Orthorhombic LaSeO from first principles

This crystal was built from LaSO (Cmce) by replacing S by Se.

VASP relaxed the cell in PBEsol, with PBE PAW potentials (O, Se, La), a 520 eV cutoff, Gaussian smearing of 0.02 eV, at least 30 steps in each loop of a response to a field. That geometry also served for the hybrid HSE06@PBE (GPAW) and r2SCAN (VASP). A copy was also relaxed with the machine-learned potential SevenNet-l3i5.

Computing times, on virtual CPUs of a shared Intel Xeon server
Method | k-points | One run
PBEsol (VASP) | 5×5×5 | not given
r2SCAN (VASP) | 5×5×5 | not given
HSE06@PBE (GPAW) | 3×3×3 | 6.9 min on 6 CPUs
SevenNet-l3i5 | n/a | under 1 s on 1 CPU
One run is the wall time to compute the 12-atom cell from scratch, at fixed geometry with those k-points, plus any analysis of its bands, orbitals and charges, which differs between methods.

Property | Method and value
Band gap (eV) | PBEsol gives 0.42, HSE06@PBE gives 1.17, r2SCAN gives 0.75
Formation energy (eV/atom) | PBEsol gives −2.661, SevenNet-l3i5 gives −2.630
Volume per atom (Å³) | PBEsol gives 20.26, SevenNet-l3i5 gives 21.07
Bulk modulus (GPa) | SevenNet-l3i5 gives 73
Harmonic-mean electron mass (m_e) | PBEsol gives 0.456, r2SCAN gives 0.488

In PBEsol the gap is indirect; the valence edge is mainly Se p; the conduction edge is mainly Se p.

At 0 K, SevenNet-l3i5 finds no imaginary vibration in a supercell of 24 atoms.

The crystal is orthorhombic (Cmce). Its primitive cell in fractional coordinates:
a, b, c = 7.398, 7.398, 5.993 Å; α, β, γ = 90°, 90°, 47.82°
O 0.4947 0.0053 0.25
O 0.0053 0.4947 0.75
O 0.9947 0.5053 0.25
O 0.5053 0.9947 0.75
Se 0.6421 0.3579 0.6425
Se 0.3579 0.6421 0.3575
Se 0.1421 0.8579 0.8575
Se 0.8579 0.1421 0.1425
La 0.334 0.334 0
La 0.166 0.166 0.5
La 0.834 0.834 0.5
La 0.666 0.666 0

La has 4 O at 2.39 to 2.42 Å.